Crystal record: BaRh2In (R-3m)

BaRh2In was derived from BaRh2Zn (R-3m) by replacing Zn by In.

Method
The geometry is from r2SCAN (our DFT code, 500 eV cutoff) under symmetry constraints. Values from the hybrid HSE06 (our DFT code) follow a separate relaxation.

Computing times, on virtual CPUs of a shared AMD EPYC server
Method | k-points | One run
r2SCAN (our DFT code) | 10×10×10 | 56 s on 1 CPU
MS-PBEl (VASP) | 10×10×10 | not given
r2SCAN+D3(BJ) (our DFT code) | 10×10×10 | 63 s on 2 CPUs
HSE06 (our DFT code) | 8×8×8 | 38 s on 6 CPUs
PBEsol+DMFT (w2dynamics) | 10×10×10 | not given
One run is the wall time to compute the 4-atom cell from scratch, at fixed geometry with those k-points, plus any analysis of its bands, orbitals and charges, which differs between methods. DMFT's k-points and times are for primitive cells, which can have fewer atoms, and one run covers its bands and all the iterations of its loop.

The plasma energy is the unscreened one, from the bands' slopes on the Fermi surface, which was sampled on a fine grid of its own, and not on the k-mesh. It is not the plasmon's energy, which is shifted by transitions between bands. Among metals that have been measured, Drude fits to optical data mostly come within 10% of such values for simple and noble metals. They are up to about 40% lower for transition metals and their compounds, and lower still for strongly correlated ones. The mean over directions is a root mean square, and can be far from the value in any one direction: here the values in the basal plane and along c differ by a factor of up to 2.3. The resistivity is only the part that phonons cause in a perfect, ordered crystal, by the Boltzmann equation with harmonic phonons and no thermal expansion. In tests, half of 74 compounds measured 1.1 to 2 times r2SCAN's value, or 1.2 to 2.1 times PBEsol's, in part from their defects. A quarter measured more, carbides often several times as much, and a few about a third less than was computed. The mean over directions is the inverse of the mean conductivity, and is near a polycrystal's value. HSE06 tends to make a metal's bands too wide and its moments too large, so a GGA is often nearer to measurement.

Structure
Trigonal, R-3m (No. 166, hexagonal axes), with a = 4.649 Å, c = 16.607 Å
In 3b (0, 0, 1/2)
Rh 6c (0, 0, 0.1777)
Ba 3a (0, 0, 0)

Properties
Formation energy (eV/atom): r2SCAN gives −0.402, HSE06 gives −0.463
Volume per atom (Å³): r2SCAN gives 25.91, HSE06 gives 25.82
Resistivity from phonons at 300 K (mean over directions), in μΩ cm: r2SCAN gives 52.1
Drude plasma energy (mean over directions), in eV: r2SCAN gives 3.68

It has no band gap in r2SCAN, and the states at the Fermi level are mainly Rh d. It has none in HSE06 either. The machine-learned potential PET-OMAD-S disagrees on the formation energy, giving −0.267 eV/atom. Local-orbital PBEsol in the program SIESTA disagrees on the formation energy, giving −0.275 eV/atom. Dynamical mean-field theory (PBEsol+DMFT in w2dynamics; U = 4.5 eV and J = 0.67 eV on Rh d) describes the paramagnet at 600 K. Such results depend on U and J. The paramagnet is a Fermi liquid. It has a mass enhancement of 1.2 and no large unscreened d moment.

Stability
At 0 K, r2SCAN finds no imaginary vibration in a supercell of 256 atoms.